Relaxed structures: Cd7S2Te5

In Cd7S2Te5, one Cd atom in 21 (site 6 of 7) was replaced by Cu, In or Hg. All runs used one cell of 42 atoms, in which the atoms and the lattice relaxed.

Cd7S2Te5 (R3m), relaxed in r2SCAN+D4:
{"group": "R3m", "cell": {"a": 4.48, "c": 76.963}, "sites": [["Cd", "3a", 0, 0, 0.0014], ["Cd", "3a", 0, 0, 0.143], ["Cd", "3a", 0, 0, 0.2844], ["Cd", "3a", 0, 0, 0.4261], ["Cd", "3a", 0, 0, 0.5767], ["Cd", "3a", 0, 0, 0.7091], ["Cd", "3a", 0, 0, 0.8598], ["S", "3a", 0, 0, 0.0343], ["S", "3a", 0, 0, 0.6096], ["Te", "3a", 0, 0, 0.1795], ["Te", "3a", 0, 0, 0.3211], ["Te", "3a", 0, 0, 0.4626], ["Te", "3a", 0, 0, 0.7458], ["Te", "3a", 0, 0, 0.8964]]}

Cu substituting for Cd (site 6 of 7) in Cd7S2Te5 (R3m), 1 in 21, spin-polarized, relaxed in r2SCAN:
42
Lattice="-0.0014 7.7298 -0.0007 6.6921 3.8637 -0.0013 -2.2269 -1.2857 -25.7148" pbc="T T T"
Te 0.008 0.004 -24.705
Te 2.236 3.866 -24.707
Te 4.464 7.733 -24.707
Cd 0.037 0.022 -21.852
Cd 2.237 3.833 -21.854
Cd 4.437 7.75 -21.854
S 0.006 5.157 -21.258
S 4.468 5.156 -21.259
S 2.239 1.293 -21.146
Cu 2.231 1.288 -18.873
Cd 0 5.152 -18.711
Cd 4.46 5.153 -18.712
Te 0.182 2.473 -17.815
Te 4.283 2.473 -17.817
Te 2.231 6.651 -17.816
Cd 0.019 2.566 -15.018
Cd 4.441 2.564 -15.017
Cd 2.23 6.463 -15.018
Te -0.017 -0.01 -13.906
Te 2.231 3.884 -13.905
Te 4.478 7.719 -13.906
Cd -0.008 -0.004 -11.094
Cd 2.23 3.873 -11.093
Cd 4.467 7.725 -11.094
Te 2.231 1.288 -10.014
Te -0.001 5.154 -9.992
Te 4.461 5.152 -9.992
Cd 2.231 1.288 -7.194
Cd -0.001 5.154 -7.173
Cd 4.461 5.152 -7.173
Te 0.004 2.575 -6.099
Te 4.458 2.574 -6.099
Te 2.231 6.446 -6.1
Cd 0.002 2.576 -3.253
Cd 4.461 2.576 -3.252
Cd 2.231 6.443 -3.254
S 0.001 0.001 -2.612
S 2.231 3.866 -2.613
S 4.462 7.728 -2.614
Cd 0.001 0.001 -0.062
Cd 2.231 3.865 -0.063
Cd 4.462 7.73 -0.064

Cu substituting for Cd (site 6 of 7) in Cd7S2Te5 (R3m), 1 in 21, spin-polarized, relaxed in PBEsol (doubtful: it relaxed to a cell whose proportions differ from the given one's by over 8%):
42
Lattice="0.0017 7.6431 -0.0006 6.6216 3.823 -0.0012 -2.2039 -1.2724 -25.4759" pbc="T T T"
Te 0.003 0.002 -24.468
Te 2.21 3.822 -24.468
Te 4.416 7.646 -24.469
Cd 0.031 0.018 -21.636
Cd 2.21 3.791 -21.636
Cd 4.39 7.662 -21.637
S 0.004 5.097 -21.056
S 4.417 5.098 -21.057
S 2.21 1.276 -20.95
Cu 2.209 1.275 -18.707
Cd 0.003 5.096 -18.522
Cd 4.416 5.097 -18.523
Te 0.188 2.441 -17.654
Te 4.23 2.442 -17.655
Te 2.21 6.586 -17.654
Cd 0.022 2.539 -14.89
Cd 4.398 2.539 -14.89
Cd 2.211 6.393 -14.89
Te -0.015 -0.009 -13.777
Te 2.21 3.843 -13.777
Te 4.435 7.635 -13.778
Cd -0.005 -0.003 -11.001
Cd 2.21 3.832 -11.001
Cd 4.426 7.641 -11.002
Te 2.209 1.275 -9.921
Te 0.003 5.097 -9.897
Te 4.417 5.097 -9.897
Cd 2.21 1.276 -7.135
Cd 0.003 5.097 -7.111
Cd 4.417 5.097 -7.112
Te 0.007 2.546 -6.04
Te 4.412 2.547 -6.04
Te 2.21 6.376 -6.041
Cd 0.002 2.547 -3.22
Cd 4.413 2.548 -3.219
Cd 2.208 6.371 -3.22
S -0.001 0 -2.591
S 2.207 3.823 -2.592
S 4.416 7.643 -2.592
Cd -0.001 -0.001 -0.064
Cd 2.208 3.822 -0.065
Cd 4.415 7.644 -0.065

Cu substituting for Cd (site 6 of 7) in Cd7S2Te5 (R3m), 1 in 21, spin-polarized, relaxed in r2SCAN+D4:
42
Lattice="-0.0021 7.6945 -0.0008 6.6605 3.8455 -0.0016 -2.2157 -1.2792 -25.6148" pbc="T T T"
Te 0.008 0.005 -24.605
Te 2.226 3.848 -24.607
Te 4.443 7.698 -24.607
Cd 0.037 0.022 -21.761
Cd 2.227 3.818 -21.764
Cd 4.418 7.714 -21.764
S 0.007 5.134 -21.179
S 4.448 5.133 -21.18
S 2.23 1.287 -21.072
Cu 2.221 1.282 -18.807
Cd -0.001 5.128 -18.637
Cd 4.438 5.129 -18.638
Te 0.183 2.461 -17.751
Te 4.262 2.46 -17.753
Te 2.22 6.622 -17.752
Cd 0.017 2.555 -14.967
Cd 4.421 2.553 -14.966
Cd 2.219 6.432 -14.968
Te -0.016 -0.009 -13.853
Te 2.22 3.866 -13.852
Te 4.456 7.684 -13.853
Cd -0.008 -0.004 -11.055
Cd 2.22 3.856 -11.055
Cd 4.447 7.689 -11.055
Te 2.221 1.282 -9.974
Te 4.441 5.129 -9.95
Te 0 5.131 -9.95
Cd 2.221 1.282 -7.168
Cd -0.001 5.13 -7.144
Cd 4.44 5.128 -7.145
Te 0.005 2.563 -6.069
Te 4.437 2.562 -6.069
Te 2.22 6.417 -6.07
Cd 0.001 2.565 -3.234
Cd 4.44 2.563 -3.232
Cd 2.219 6.413 -3.234
S 0.001 0.001 -2.604
S 2.22 3.849 -2.605
S 4.441 7.693 -2.605
Cd 0.001 0 -0.062
Cd 2.22 3.847 -0.063
Cd 4.44 7.694 -0.064

In substituting for Cd (site 6 of 7) in Cd7S2Te5 (R3m), 1 in 21, relaxed in r2SCAN:
42
Lattice="-0.0008 7.8212 -0.0004 6.7722 3.9099 -0.0009 -2.2549 -1.3019 -25.8087" pbc="T T T"
Te 0.008 0.005 -24.889
Te 2.261 3.908 -24.89
Te 4.514 7.826 -24.89
Cd -0.024 -0.014 -22.068
Cd 2.261 3.945 -22.069
Cd 4.546 7.807 -22.069
S 2.262 1.306 -21.397
S 0.003 5.216 -21.406
S 4.518 5.216 -21.406
In 2.259 1.304 -18.855
Cd 0.002 5.216 -18.892
Cd 4.517 5.215 -18.893
Te -0.03 2.628 -17.762
Te 4.549 2.626 -17.764
Te 2.26 6.481 -17.763
Cd -0.005 2.61 -14.9
Cd 4.518 2.609 -14.901
Cd 2.257 6.513 -14.9
Te 0.005 0.003 -13.884
Te 2.257 3.905 -13.883
Te 4.509 7.824 -13.884
Cd 0.002 0.001 -11.03
Cd 2.256 3.907 -11.03
Cd 4.511 7.822 -11.031
Te 2.257 1.303 -10.002
Te -0.001 5.214 -10.011
Te 4.514 5.213 -10.011
Cd 2.258 1.303 -7.155
Cd -0.001 5.214 -7.164
Cd 4.515 5.213 -7.164
Te -0.002 2.608 -6.137
Te 4.517 2.608 -6.136
Te 2.257 6.516 -6.138
Cd -0.001 2.608 -3.28
Cd 4.516 2.607 -3.278
Cd 2.257 6.517 -3.28
S 0.002 0.001 -2.673
S 2.257 3.911 -2.674
S 4.514 7.821 -2.674
Cd 0.006 0.004 -0.139
Cd 2.254 3.914 -0.14
Cd 4.515 7.816 -0.14

In substituting for Cd (site 6 of 7) in Cd7S2Te5 (R3m), 1 in 21, relaxed in PBEsol (doubtful: it relaxed to a cell whose proportions differ from the given one's by over 8%):
42
Lattice="-0.0016 7.7406 -0.0008 6.7012 3.8689 -0.0016 -2.2292 -1.287 -25.5612" pbc="T T T"
Te 2.24 3.869 -24.652
Te 4.469 7.746 -24.652
Te 0.01 0.006 -24.649
Cd -0.017 -0.01 -21.854
Cd 2.238 3.9 -21.856
Cd 4.495 7.729 -21.857
S 2.24 1.293 -21.203
S 0.005 5.164 -21.208
S 4.473 5.163 -21.209
In 2.235 1.291 -18.666
Cd 0.002 5.163 -18.715
Cd 4.47 5.161 -18.716
Te -0.038 2.607 -17.583
Te 4.511 2.605 -17.585
Te 2.237 6.404 -17.584
Cd -0.005 2.584 -14.757
Cd 4.473 2.582 -14.759
Cd 2.234 6.444 -14.758
Te 0.008 0.005 -13.745
Te 2.235 3.863 -13.745
Te 4.461 7.744 -13.746
Cd 0.003 0.001 -10.927
Cd 2.233 3.866 -10.927
Cd 4.463 7.742 -10.927
Te 2.233 1.289 -9.9
Te 0 5.161 -9.912
Te 4.468 5.16 -9.913
Cd 2.235 1.29 -7.089
Cd -0.001 5.161 -7.1
Cd 4.468 5.159 -7.1
Te -0.001 2.582 -6.076
Te 4.471 2.581 -6.076
Te 2.234 6.448 -6.077
Cd -0.001 2.581 -3.248
Cd 4.468 2.58 -3.247
Cd 2.233 6.449 -3.249
S 0.002 0.001 -2.653
S 2.234 3.87 -2.654
S 4.467 7.74 -2.655
Cd 0.006 0.003 -0.141
Cd 2.23 3.873 -0.142
Cd 4.467 7.735 -0.143

In substituting for Cd (site 6 of 7) in Cd7S2Te5 (R3m), 1 in 21, relaxed in r2SCAN+D4:
42
Lattice="-0.0008 7.7874 -0.0004 6.7429 3.893 -0.0009 -2.2451 -1.2962 -25.7018" pbc="T T T"
Te 0.008 0.005 -24.785
Te 2.251 3.891 -24.786
Te 4.494 7.792 -24.786
Cd -0.022 -0.013 -21.974
Cd 2.251 3.925 -21.975
Cd 4.524 7.774 -21.976
S 2.252 1.3 -21.316
S 0.003 5.194 -21.323
S 4.499 5.193 -21.323
In 2.249 1.298 -18.777
Cd 0.001 5.193 -18.817
Cd 4.497 5.192 -18.817
Te -0.032 2.617 -17.688
Te 4.531 2.616 -17.689
Te 2.25 6.451 -17.688
Cd -0.006 2.599 -14.841
Cd 4.5 2.598 -14.842
Cd 2.247 6.483 -14.842
Te 0.006 0.004 -13.825
Te 2.248 3.887 -13.824
Te 4.489 7.791 -13.825
Cd 0.002 0.001 -10.986
Cd 2.247 3.889 -10.986
Cd 4.491 7.789 -10.986
Te 2.247 1.297 -9.956
Te -0.001 5.192 -9.967
Te 4.495 5.191 -9.968
Cd 2.248 1.298 -7.123
Cd -0.001 5.192 -7.134
Cd 4.495 5.191 -7.134
Te -0.002 2.597 -6.107
Te 4.498 2.597 -6.106
Te 2.248 6.487 -6.108
Cd -0.001 2.596 -3.261
Cd 4.496 2.596 -3.259
Cd 2.247 6.489 -3.262
S 0.002 0.001 -2.666
S 2.247 3.894 -2.667
S 4.495 7.787 -2.667
Cd 0.006 0.003 -0.141
Cd 2.244 3.896 -0.141
Cd 4.495 7.782 -0.142

Hg substituting for Cd (site 6 of 7) in Cd7S2Te5 (R3m), 1 in 21, relaxed in r2SCAN:
42
Lattice="0.0001 7.7944 0.0001 6.7503 3.8973 0.0001 -2.2505 -1.2993 -25.7674" pbc="T T T"
Te -0.001 -0.001 -24.829
Te 2.249 3.897 -24.829
Te 4.5 7.794 -24.829
Cd 0.006 0.003 -21.992
Cd 2.25 3.89 -21.992
Cd 4.494 7.798 -21.992
S 2.25 1.299 -21.359
S 0 5.196 -21.362
S 4.5 5.196 -21.362
Hg 2.25 1.299 -18.771
Cd 0 5.196 -18.825
Cd 4.5 5.196 -18.824
Te -0.016 2.607 -17.749
Te 4.515 2.607 -17.749
Te 2.25 6.478 -17.749
Cd -0.001 2.599 -14.926
Cd 4.501 2.599 -14.926
Cd 2.25 6.494 -14.926
Te 0.001 0.001 -13.873
Te 2.25 3.896 -13.873
Te 4.499 7.795 -13.873
Cd 0.001 0 -11.049
Cd 2.25 3.897 -11.049
Cd 4.5 7.795 -11.048
Te 2.25 1.299 -9.995
Te 0 5.196 -9.996
Te 4.5 5.196 -9.996
Cd 2.25 1.299 -7.171
Cd 0 5.196 -7.173
Cd 4.5 5.197 -7.172
Te 0 2.598 -6.124
Te 4.501 2.598 -6.125
Te 2.25 6.495 -6.124
Cd 0 2.598 -3.287
Cd 4.5 2.598 -3.287
Cd 2.25 6.495 -3.287
S 0 0 -2.654
S 2.25 3.897 -2.654
S 4.5 7.794 -2.653
Cd -0.001 -0.001 -0.11
Cd 2.251 3.897 -0.11
Cd 4.5 7.795 -0.11

Hg substituting for Cd (site 6 of 7) in Cd7S2Te5 (R3m), 1 in 21, relaxed in PBEsol (doubtful: it relaxed to a cell whose proportions differ from the given one's by over 8%):
42
Lattice="0.0001 7.7162 0.0001 6.6825 3.8581 0.0002 -2.2281 -1.2864 -25.5099" pbc="T T T"
Te -0.001 -0.001 -24.58
Te 2.226 3.858 -24.58
Te 4.454 7.715 -24.58
Cd 0.004 0.002 -21.77
Cd 2.227 3.852 -21.77
Cd 4.449 7.719 -21.77
S -0.001 5.144 -21.151
S 4.454 5.144 -21.151
S 2.227 1.286 -21.147
Hg 2.227 1.286 -18.588
Cd -0.001 5.144 -18.635
Cd 4.454 5.144 -18.635
Te -0.016 2.58 -17.568
Te 4.47 2.58 -17.568
Te 2.227 6.412 -17.568
Cd -0.002 2.573 -14.776
Cd 4.457 2.573 -14.776
Cd 2.228 6.428 -14.776
Te 0.002 0.001 -13.732
Te 2.227 3.856 -13.732
Te 4.453 7.717 -13.731
Cd 0.001 0 -10.938
Cd 2.228 3.858 -10.938
Cd 4.455 7.717 -10.938
Te 2.228 1.286 -9.893
Te 0 5.144 -9.895
Te 4.455 5.144 -9.895
Cd 2.228 1.286 -7.101
Cd 0.001 5.144 -7.103
Cd 4.455 5.144 -7.103
Te 0 2.572 -6.064
Te 4.456 2.572 -6.064
Te 2.228 6.43 -6.063
Cd 0 2.572 -3.252
Cd 4.455 2.572 -3.252
Cd 2.227 6.43 -3.252
S 0 0 -2.633
S 2.227 3.858 -2.633
S 4.455 7.716 -2.633
Cd -0.001 -0.001 -0.112
Cd 2.228 3.858 -0.112
Cd 4.455 7.717 -0.112

Hg substituting for Cd (site 6 of 7) in Cd7S2Te5 (R3m), 1 in 21, relaxed in r2SCAN+D4:
42
Lattice="0.0001 7.7596 0.0001 6.7201 3.8799 0.0001 -2.2405 -1.2935 -25.6616" pbc="T T T"
Te -0.001 -0.001 -24.725
Te 2.239 3.88 -24.725
Te 4.48 7.759 -24.725
Cd 0.006 0.003 -21.899
Cd 2.24 3.873 -21.899
Cd 4.474 7.763 -21.899
S 2.24 1.293 -21.277
S 0 5.173 -21.28
S 4.48 5.173 -21.28
Cd 0 5.173 -18.752
Cd 4.48 5.173 -18.752
Hg 2.24 1.293 -18.699
Te -0.016 2.595 -17.678
Te 4.495 2.595 -17.678
Te 2.24 6.448 -17.678
Cd -0.001 2.587 -14.867
Cd 4.481 2.587 -14.867
Cd 2.24 6.466 -14.867
Te 0.001 0.001 -13.816
Te 2.24 3.878 -13.816
Te 4.479 7.76 -13.816
Cd 0 0 -11.004
Cd 2.24 3.879 -11.004
Cd 4.479 7.76 -11.004
Te 2.24 1.293 -9.951
Te 0 5.173 -9.953
Te 4.48 5.173 -9.953
Cd 2.24 1.293 -7.14
Cd 0 5.173 -7.141
Cd 4.48 5.173 -7.141
Te 0 2.587 -6.094
Te 4.48 2.587 -6.094
Te 2.24 6.466 -6.094
Cd 0 2.587 -3.268
Cd 4.48 2.587 -3.268
Cd 2.24 6.466 -3.268
S 0 0 -2.646
S 2.24 3.88 -2.645
S 4.48 7.76 -2.645
Cd -0.001 0 -0.111
Cd 2.241 3.879 -0.111
Cd 4.48 7.76 -0.111
